Relaxed structures: InSnSb

A uniaxial stress strained InSnSb along [0001]. Positive strain is tensile. The atoms and the rest of the lattice relaxed, so that the only stress is the imposed one.

InSnSb (P63mc), relaxed in r2SCAN+D3(BJ) (our DFT code):
{"group": "P6_3mc", "cell": {"a": 4.273, "c": 11.084}, "sites": [["In", "2b", "1/3", "2/3", 0.9987], ["Sb", "2a", 0, 0, 0.1678], ["Sn", "2b", "1/3", "2/3", 0.3205]]}

InSnSb (P63mc), relaxed in mBEEF (VASP):
{"group": "P6_3mc", "cell": {"a": 4.278, "c": 11.107}, "sites": [["In", "2b", "1/3", "2/3", 0.0015], ["Sb", "2a", 0, 0, 0.167], ["Sn", "2b", "1/3", "2/3", 0.3185]]}

InSnSb (P63mc), relaxed in HSE06 (our DFT code):
{"group": "P6_3mc", "cell": {"a": 4.274, "c": 11.295}, "sites": [["In", "2b", "1/3", "2/3", 0.0001], ["Sb", "2a", 0, 0, 0.1693], ["Sn", "2b", "1/3", "2/3", 0.3176]]}

InSnSb (P63mc), relaxed in HSEsol+SOC (our DFT code):
{"group": "P6_3mc", "cell": {"a": 4.207, "c": 11.136}, "sites": [["In", "2b", "1/3", "2/3", 0.9998], ["Sb", "2a", 0, 0, 0.1672], ["Sn", "2b", "1/3", "2/3", 0.3201]]}

InSnSb (P63mc), -2.4% uniaxial strain along [0001], relaxed in r2SCAN (our DFT code):
{"group": "P6_3mc", "cell": {"a": 4.343, "c": 10.905}, "sites": [["In", "2b", "1/3", "2/3", 0.9982], ["Sb", "2a", 0, 0, 0.168], ["Sn", "2b", "1/3", "2/3", 0.3209]]}

InSnSb (P63mc), -2.4% uniaxial strain along [0001], relaxed in PBEsol (our DFT code):
{"group": "P6_3mc", "cell": {"a": 4.292, "c": 10.807}, "sites": [["In", "2b", "1/3", "2/3", 0.998], ["Sb", "2a", 0, 0, 0.1663], ["Sn", "2b", "1/3", "2/3", 0.3227]]}

InSnSb (P63mc), -2.4% uniaxial strain along [0001], relaxed in LDA (VASP):
{"group": "P6_3mc", "cell": {"a": 4.262, "c": 10.678}, "sites": [["In", "2b", "1/3", "2/3", 0.9978], ["Sb", "2a", 0, 0, 0.1645], ["Sn", "2b", "1/3", "2/3", 0.3247]]}

InSnSb (P63mc), -2.4% uniaxial strain along [0001], relaxed in r2SCAN+D3(BJ) (our DFT code):
{"group": "P6_3mc", "cell": {"a": 4.31, "c": 10.82}, "sites": [["In", "2b", "1/3", "2/3", 0.9978], ["Sb", "2a", 0, 0, 0.1669], ["Sn", "2b", "1/3", "2/3", 0.3223]]}

InSnSb (P63mc), -2.4% uniaxial strain along [0001], relaxed in mBEEF (VASP):
{"group": "P6_3mc", "cell": {"a": 4.309, "c": 10.816}, "sites": [["In", "2b", "1/3", "2/3", 0.9991], ["Sb", "2a", 0, 0, 0.1654], ["Sn", "2b", "1/3", "2/3", 0.3225]]}

InSnSb (P63mc), -2.4% uniaxial strain along [0001], relaxed in HSE06 (our DFT code):
{"group": "P6_3mc", "cell": {"a": 4.316, "c": 11.024}, "sites": [["In", "2b", "1/3", "2/3", 0.9993], ["Sb", "2a", 0, 0, 0.1689], ["Sn", "2b", "1/3", "2/3", 0.3188]]}

InSnSb (P63mc), -2.4% uniaxial strain along [0001], relaxed in HSEsol+SOC (our DFT code):
{"group": "P6_3mc", "cell": {"a": 4.242, "c": 10.871}, "sites": [["In", "2b", "1/3", "2/3", 0.999], ["Sb", "2a", 0, 0, 0.1665], ["Sn", "2b", "1/3", "2/3", 0.3216]]}

InSnSb (P63mc), -1.2% uniaxial strain along [0001], relaxed in r2SCAN (our DFT code):
{"group": "P6_3mc", "cell": {"a": 4.326, "c": 11.039}, "sites": [["In", "2b", "1/3", "2/3", 0.9987], ["Sb", "2a", 0, 0, 0.1684], ["Sn", "2b", "1/3", "2/3", 0.3199]]}

InSnSb (P63mc), -1.2% uniaxial strain along [0001], relaxed in PBEsol (our DFT code):
{"group": "P6_3mc", "cell": {"a": 4.272, "c": 10.94}, "sites": [["In", "2b", "1/3", "2/3", 0.9985], ["Sb", "2a", 0, 0, 0.1667], ["Sn", "2b", "1/3", "2/3", 0.3219]]}

InSnSb (P63mc), -1.2% uniaxial strain along [0001], relaxed in LDA (VASP):
{"group": "P6_3mc", "cell": {"a": 4.241, "c": 10.81}, "sites": [["In", "2b", "1/3", "2/3", 0.9982], ["Sb", "2a", 0, 0, 0.165], ["Sn", "2b", "1/3", "2/3", 0.3238]]}

InSnSb (P63mc), -1.2% uniaxial strain along [0001], relaxed in r2SCAN+D3(BJ) (our DFT code):
{"group": "P6_3mc", "cell": {"a": 4.291, "c": 10.953}, "sites": [["In", "2b", "1/3", "2/3", 0.9983], ["Sb", "2a", 0, 0, 0.1674], ["Sn", "2b", "1/3", "2/3", 0.3213]]}

InSnSb (P63mc), -1.2% uniaxial strain along [0001], relaxed in mBEEF (VASP):
{"group": "P6_3mc", "cell": {"a": 4.297, "c": 10.949}, "sites": [["In", "2b", "1/3", "2/3", 0.9998], ["Sb", "2a", 0, 0, 0.1669], ["Sn", "2b", "1/3", "2/3", 0.3203]]}

InSnSb (P63mc), -1.2% uniaxial strain along [0001], relaxed in HSE06 (our DFT code):
{"group": "P6_3mc", "cell": {"a": 4.291, "c": 11.16}, "sites": [["In", "2b", "1/3", "2/3", 0.9997], ["Sb", "2a", 0, 0, 0.169], ["Sn", "2b", "1/3", "2/3", 0.3183]]}

InSnSb (P63mc), -1.2% uniaxial strain along [0001], relaxed in HSEsol+SOC (our DFT code):
{"group": "P6_3mc", "cell": {"a": 4.222, "c": 11.005}, "sites": [["In", "2b", "1/3", "2/3", 0.9994], ["Sb", "2a", 0, 0, 0.1668], ["Sn", "2b", "1/3", "2/3", 0.3209]]}

InSnSb (P63mc), +1.2% uniaxial strain along [0001], relaxed in r2SCAN (our DFT code):
{"group": "P6_3mc", "cell": {"a": 4.295, "c": 11.307}, "sites": [["In", "2b", "1/3", "2/3", 0.9997], ["Sb", "2a", 0, 0, 0.1694], ["Sn", "2b", "1/3", "2/3", 0.318]]}

InSnSb (P63mc), +1.2% uniaxial strain along [0001], relaxed in PBEsol (our DFT code):
{"group": "P6_3mc", "cell": {"a": 4.231, "c": 11.206}, "sites": [["In", "2b", "1/3", "2/3", 0.9995], ["Sb", "2a", 0, 0, 0.1672], ["Sn", "2b", "1/3", "2/3", 0.3203]]}

InSnSb (P63mc), +1.2% uniaxial strain along [0001], relaxed in LDA (VASP):
{"group": "P6_3mc", "cell": {"a": 4.201, "c": 11.072}, "sites": [["In", "2b", "1/3", "2/3", 0.999], ["Sb", "2a", 0, 0, 0.1659], ["Sn", "2b", "1/3", "2/3", 0.322]]}

InSnSb (P63mc), +1.2% uniaxial strain along [0001], relaxed in r2SCAN+D3(BJ) (our DFT code):
{"group": "P6_3mc", "cell": {"a": 4.255, "c": 11.219}, "sites": [["In", "2b", "1/3", "2/3", 0.9992], ["Sb", "2a", 0, 0, 0.1682], ["Sn", "2b", "1/3", "2/3", 0.3196]]}

InSnSb (P63mc), +1.2% uniaxial strain along [0001], relaxed in mBEEF (VASP):
{"group": "P6_3mc", "cell": {"a": 4.263, "c": 11.215}, "sites": [["In", "2b", "1/3", "2/3", 0.0021], ["Sb", "2a", 0, 0, 0.1669], ["Sn", "2b", "1/3", "2/3", 0.318]]}

InSnSb (P63mc), +1.2% uniaxial strain along [0001], relaxed in HSE06 (our DFT code):
{"group": "P6_3mc", "cell": {"a": 4.259, "c": 11.431}, "sites": [["In", "2b", "1/3", "2/3", 0.0005], ["Sb", "2a", 0, 0, 0.1698], ["Sn", "2b", "1/3", "2/3", 0.3167]]}

InSnSb (P63mc), +1.2% uniaxial strain along [0001], relaxed in HSEsol+SOC (our DFT code):
{"group": "P6_3mc", "cell": {"a": 4.192, "c": 11.272}, "sites": [["In", "2b", "1/3", "2/3", 0.0002], ["Sb", "2a", 0, 0, 0.1676], ["Sn", "2b", "1/3", "2/3", 0.3191]]}

InSnSb (P63mc), +2.4% uniaxial strain along [0001], relaxed in r2SCAN (our DFT code):
{"group": "P6_3mc", "cell": {"a": 4.28, "c": 11.441}, "sites": [["In", "2b", "1/3", "2/3", 0.0002], ["Sb", "2a", 0, 0, 0.1698], ["Sn", "2b", "1/3", "2/3", 0.317]]}

InSnSb (P63mc), +2.4% uniaxial strain along [0001], relaxed in PBEsol (our DFT code):
{"group": "P6_3mc", "cell": {"a": 4.217, "c": 11.339}, "sites": [["In", "2b", "1/3", "2/3", 0.9998], ["Sb", "2a", 0, 0, 0.1679], ["Sn", "2b", "1/3", "2/3", 0.3193]]}

InSnSb (P63mc), +2.4% uniaxial strain along [0001], relaxed in LDA (VASP):
{"group": "P6_3mc", "cell": {"a": 4.185, "c": 11.203}, "sites": [["In", "2b", "1/3", "2/3", 0.9995], ["Sb", "2a", 0, 0, 0.1664], ["Sn", "2b", "1/3", "2/3", 0.3211]]}

InSnSb (P63mc), +2.4% uniaxial strain along [0001], relaxed in r2SCAN+D3(BJ) (our DFT code):
{"group": "P6_3mc", "cell": {"a": 4.24, "c": 11.352}, "sites": [["In", "2b", "1/3", "2/3", 0.9997], ["Sb", "2a", 0, 0, 0.1687], ["Sn", "2b", "1/3", "2/3", 0.3186]]}

InSnSb (P63mc), +2.4% uniaxial strain along [0001], relaxed in mBEEF (VASP):
{"group": "P6_3mc", "cell": {"a": 4.246, "c": 11.348}, "sites": [["In", "2b", "1/3", "2/3", 0.0021], ["Sb", "2a", 0, 0, 0.1673], ["Sn", "2b", "1/3", "2/3", 0.3176]]}

InSnSb (P63mc), +2.4% uniaxial strain along [0001], relaxed in HSE06 (our DFT code):
{"group": "P6_3mc", "cell": {"a": 4.252, "c": 11.567}, "sites": [["In", "2b", "1/3", "2/3", 0.001], ["Sb", "2a", 0, 0, 0.1706], ["Sn", "2b", "1/3", "2/3", 0.3154]]}

InSnSb (P63mc), +2.4% uniaxial strain along [0001], relaxed in HSEsol+SOC (our DFT code):
{"group": "P6_3mc", "cell": {"a": 4.177, "c": 11.406}, "sites": [["In", "2b", "1/3", "2/3", 0.0004], ["Sb", "2a", 0, 0, 0.1682], ["Sn", "2b", "1/3", "2/3", 0.3183]]}

InSnSb (P63mc), +2.4% uniaxial strain along [0001], other dimensions held, relaxed in r2SCAN (our DFT code):
{"group": "P6_3mc", "cell": {"a": 4.311, "c": 11.441}, "sites": [["In", "2b", "1/3", "2/3", 0.0003], ["Sb", "2a", 0, 0, 0.1703], ["Sn", "2b", "1/3", "2/3", 0.3164]]}

InSnSb (P63mc), +2.4% uniaxial strain along [0001], other dimensions held, relaxed in PBEsol (our DFT code):
{"group": "P6_3mc", "cell": {"a": 4.251, "c": 11.339}, "sites": [["In", "2b", "1/3", "2/3", 0], ["Sb", "2a", 0, 0, 0.1684], ["Sn", "2b", "1/3", "2/3", 0.3186]]}

InSnSb (P63mc), +2.4% uniaxial strain along [0001], other dimensions held, relaxed in LDA (VASP):
{"group": "P6_3mc", "cell": {"a": 4.22, "c": 11.203}, "sites": [["In", "2b", "1/3", "2/3", 0.9996], ["Sb", "2a", 0, 0, 0.1668], ["Sn", "2b", "1/3", "2/3", 0.3206]]}

InSnSb (P63mc), +2.4% uniaxial strain along [0001], other dimensions held, relaxed in r2SCAN+D3(BJ) (our DFT code):
{"group": "P6_3mc", "cell": {"a": 4.273, "c": 11.352}, "sites": [["In", "2b", "1/3", "2/3", 0.9998], ["Sb", "2a", 0, 0, 0.1692], ["Sn", "2b", "1/3", "2/3", 0.318]]}

InSnSb (P63mc), +2.4% uniaxial strain along [0001], other dimensions held, relaxed in mBEEF (VASP):
{"group": "P6_3mc", "cell": {"a": 4.282, "c": 11.348}, "sites": [["In", "2b", "1/3", "2/3", 0.0026], ["Sb", "2a", 0, 0, 0.168], ["Sn", "2b", "1/3", "2/3", 0.3165]]}

InSnSb (P63mc), +2.4% uniaxial strain along [0001], other dimensions held, relaxed in HSE06 (our DFT code):
{"group": "P6_3mc", "cell": {"a": 4.274, "c": 11.567}, "sites": [["In", "2b", "1/3", "2/3", 0.0011], ["Sb", "2a", 0, 0, 0.1715], ["Sn", "2b", "1/3", "2/3", 0.3144]]}

InSnSb (P63mc), +2.4% uniaxial strain along [0001], other dimensions held, relaxed in HSEsol+SOC (our DFT code):
{"group": "P6_3mc", "cell": {"a": 4.207, "c": 11.406}, "sites": [["In", "2b", "1/3", "2/3", 0.0006], ["Sb", "2a", 0, 0, 0.1686], ["Sn", "2b", "1/3", "2/3", 0.3178]]}
